Magnetic moments of NaCoW2O8 (P2/c)

The starting structure is that of NaCrW2O8 (P2/c), with Cr replaced by Co.

VASP relaxed the atoms and the lattice in PBE+U, with PBE PAW potentials (O, Na_pv, Co, W_sv), a 520 eV cutoff, Gaussian smearing of 0.05 eV, U = 3.32 eV on Co d, U = 6.2 eV on W d and 2×4×5 k-points along the computed cell's own vectors. r2SCAN was run once at that geometry, with no U, from the same starting spins. The spins are collinear and spin–orbit coupling is left out, so no moment has an orbital part. An atom's moment is the part within a sphere round it, so the atoms' moments needn't add up to the cell's. In a test, such moments on V to Ni lay typically 0.2 to 0.4 μB from measured ordered moments. In a test, a search of spin orders like the one below ended with antiparallel spins for three in four known antiferromagnets, and with parallel ones for seven in eight ferromagnets.

Computing times, on virtual CPUs of a shared server
Method | k-points | Work | Runs | Total CPU time
PBE+U (VASP) | 2×4×5 | 1 cell of 24 atoms, relaxed | 9 | 5.2 h
r2SCAN (VASP) | 2×4×5 | 1 cell of 24 atoms, fixed geometry | 1 | 68 min
A total includes any relaxation, mostly from another method's geometry, and further runs for band edges, spin states, other properties or references, whose cells and meshes can differ.

The PBE+U formation energy is against the pure elements, each relaxed by the same method but with no U on Co or W. It includes the fitted corrections of Wang et al. (2021) that the Materials Project uses: −0.687 eV for each O, −1.638 eV for each Co and −4.438 eV for each W. In a test on known compounds, such values lay typically 0.05 eV per atom from measured enthalpies, and over 0.18 in one case of ten. It doesn't show whether the crystal is stable against other compounds.

The crystal is monoclinic, P2/c (No. 13), with a = 10.002 Å, b = 5.761 Å, c = 5.092 Å, β = 90.9°. These and the sites are of the conventional cell, and the computed one has 24 atoms.

Element | Site | Position | Spin moment in PBE+U (μB) | Spin moment in r2SCAN (μB)
O | 4g | 0.1241, 0.1313, 0.0850 | 0.15 | 0.18
O | 4g | 0.6727, 0.0906, 0.0467 | 0.03 | 0.04
O | 4g | 0.1062, 0.6253, 0.0957 | 0.15 | 0.16
O | 4g | 0.3534, 0.6196, 0.3813 | 0.02 | 0.03
Na | 2f | 1/2, 0.3105, 1/4 | 0.00 | 0.00
Co | 2e | 0, 0.3404, 1/4 | 3.10 | 3.04
W | 4g | 0.2341, 0.1780, 0.7641 | 0.02 | 0.00

Net spin moment of the 24-atom cell: PBE+U gives 8.00 μB, r2SCAN gives 8.00 μB
Formation energy: PBE+U gives −2.002 eV/atom
Volume: PBE+U gives 12.22 Å³ per atom

In PBE+U the state given has parallel spins, and a gap at the computed k-points. Its spins started with sizes of 4 μB on Co and 0.6 μB on W. The crystal was first relaxed from a start with parallel spins, and one other pattern of signs was then tried at that geometry. The first state is the one given. The other had antiparallel spins that cancel, and lay 3 meV per atom of Co above it. So small a difference leaves the true order open. The same was done from low starting moments on Co, which ended 12 meV per atom higher, with no moment on Co. The relaxation kept the symmetry of the atoms and their starting spins. Any distortions of under 0.02 Å were then averaged out.